Crystal record: TaCdI4 (C2/m)

This crystal was modelled from VCdI4 (C2/m) by replacing V by Ta.

We optimised the atoms and lattice with plane-wave r2SCAN+D3(BJ) in our DFT code, keeping the symmetry. For comparison we relaxed it with the hybrid HSE06+D3(BJ) (our DFT code) and rVV10 (our DFT code).

Computing times, on virtual CPUs of a shared AMD EPYC server
Method | k-points | One run
r2SCAN+D3(BJ) (our DFT code) | 9×6×9 | 3.1 min on 1 CPU
rVV10 (our DFT code) | 9×6×9 | 96 s on 1 CPU
r2SCAN (our DFT code) | 9×6×9 | 89 s on 1 CPU
HSE06+D3(BJ) (our DFT code) | 9×6×9 | 80 s on 12 CPUs
One run is the wall time to compute the 6-atom cell from scratch, at fixed geometry with those k-points, plus any analysis of its bands, orbitals and charges, which differs between methods.

The cell's proportions changed by 25% as it relaxed. A machine-learned potential finds that this structure, once disturbed, distorts and gains at least 69 meV per atom. The formation energy's elemental references include the I2 molecule. HSE06+D3(BJ) (our DFT code): In tests on layered crystals, this functional made a layer's own lattice about 1% too small, and put the layers about 3% too close. HSE06+D3(BJ) tends to make a metal's bands too wide and its moments too large, so a GGA is often nearer to measurement. The density of states is a broadened average over interpolated bands, and can be 20% or more from the value at the Fermi level itself.

data_TaCdI4
_symmetry_space_group_name_H-M 'C2/m'
_symmetry_Int_Tables_number 12
_cell_length_a 14.851
_cell_length_b 3.855
_cell_length_c 7.936
_cell_angle_alpha 90
_cell_angle_beta 116.4
_cell_angle_gamma 90
loop_
_atom_site_label
_atom_site_fract_x
_atom_site_fract_y
_atom_site_fract_z
Ta1 0 0.5 0.5
Cd1 0 0 0
I1 0.1234 0 0.767
I2 0.6234 0 0.325

Property | r2SCAN+D3(BJ) | HSE06+D3(BJ) | rVV10
Formation energy (eV/atom) | −0.528 | −0.557 | −0.566
Volume per atom (Å³) | 33.91 | 31.16 | 35.47
Bulk modulus (GPa) | n/a | n/a | 15
Density of states at E_F (states/eV per atom) | 0.63 | 0.53 | 0.59
Shear modulus (GPa) | n/a | n/a | 9
Highest phonon at Γ (cm⁻¹) | 170 | n/a | 159

It has no band gap in r2SCAN+D3(BJ), and the states at the Fermi level are mainly Ta d. It has none in HSE06+D3(BJ) either. VdW-DF2 in the program VASP has no result, as it relaxes the crystal to another structure.

At 0 K, r2SCAN+D3(BJ) finds no imaginary vibration at the zone centre.